Relaxed structures: La3PAs2

Films of La3PAs2 were cut with (001), (010) or (100) faces. Each has the bulk's composition, and bare surfaces. Indices refer to the conventional cell of the ordered crystal (Immm). On the cubic axes of the simpler crystal in which P and As aren't told apart, (001) is of the type {110}, (010) is of the type {100} and (100) is of the type {110}. The in-plane lattice was held at the bulk's, and all atoms relaxed.

The (010) surface of La3PAs2 (Immm), 12.1 Å film, relaxed in r2SCAN (VASP):
24
Lattice="13.053 0 0 0 4.3489 0 0 0 22.1003" pbc="T T F"
As 4.331 0 6.442
As 8.722 0 6.442
P 0 0 6.534
La 2.127 2.174 6.515
La 6.526 2.174 6.534
La 10.926 2.174 6.515
La 0 0 9.522
La 4.389 0 9.5
La 8.664 0 9.5
As 2.185 2.174 9.512
P 6.526 2.174 9.487
As 10.868 2.174 9.512
P 0 0 12.613
As 4.342 0 12.588
As 8.711 0 12.588
La 2.137 2.174 12.601
La 6.526 2.174 12.579
La 10.916 2.174 12.601
La 0 0 15.566
La 4.399 0 15.585
La 8.654 0 15.585
P 6.526 2.174 15.566
As 2.195 2.174 15.658
As 10.858 2.174 15.658

The (010) surface of La3PAs2 (Immm), 12.1 Å film, relaxed in PBEsol (VASP):
24
Lattice="12.8686 0 0 0 4.2877 0 0 0 22.1003" pbc="T T F"
As 4.267 0 6.503
As 8.601 0 6.503
P 0 0 6.606
La 2.092 2.144 6.573
La 6.434 2.144 6.587
La 10.777 2.144 6.573
La 4.33 0 9.527
La 8.538 0 9.527
As 2.157 2.144 9.534
P 6.434 2.144 9.505
As 10.712 2.144 9.534
La 0 0 9.557
La 6.434 2.144 12.543
P 0 0 12.595
As 4.278 0 12.566
As 8.591 0 12.566
La 2.104 2.144 12.574
La 10.765 2.144 12.574
La 0 0 15.513
La 4.343 0 15.528
La 8.526 0 15.528
P 6.434 2.144 15.494
As 2.167 2.144 15.597
As 10.701 2.144 15.597

The (100) surface of La3PAs2 (Immm), 8.6 Å film, relaxed in r2SCAN (VASP):
24
Lattice="13.053 0 0 0 6.1548 0 0 0 19.4316" pbc="T T F"
As 2.181 0 6.523
As 10.872 0 6.523
P 6.526 0 6.627
La 2.134 3.077 6.628
La 6.526 3.077 6.598
La 10.919 3.077 6.628
La 0 0 8.525
La 4.385 0 8.518
La 8.668 0 8.518
P 0 3.077 8.523
As 4.353 3.077 8.54
As 8.7 3.077 8.54
As 2.173 0 10.892
P 6.526 0 10.908
As 10.88 0 10.892
La 2.141 3.077 10.914
La 6.526 3.077 10.907
La 10.912 3.077 10.914
La 0 0 12.833
La 4.393 0 12.804
La 8.66 0 12.804
P 0 3.077 12.805
As 4.345 3.077 12.909
As 8.708 3.077 12.909

The (100) surface of La3PAs2 (Immm), 8.6 Å film, relaxed in PBEsol (VASP):
24
Lattice="12.8686 0 0 0 6.0669 0 0 0 19.4316" pbc="T T F"
As 2.142 0 6.573
As 10.726 0 6.573
La 6.434 3.033 6.617
P 6.434 0 6.666
La 2.092 3.033 6.652
La 10.776 3.033 6.652
La 0 0 8.581
La 4.326 0 8.562
La 8.543 0 8.562
P 0 3.033 8.558
As 4.286 3.033 8.554
As 8.583 3.033 8.554
As 2.149 0 10.877
P 6.434 0 10.874
As 10.72 0 10.877
La 2.109 3.033 10.87
La 6.434 3.033 10.851
La 10.76 3.033 10.87
La 0 0 12.815
La 4.342 0 12.779
La 8.527 0 12.779
P 0 3.033 12.766
As 4.292 3.033 12.859
As 8.577 3.033 12.859
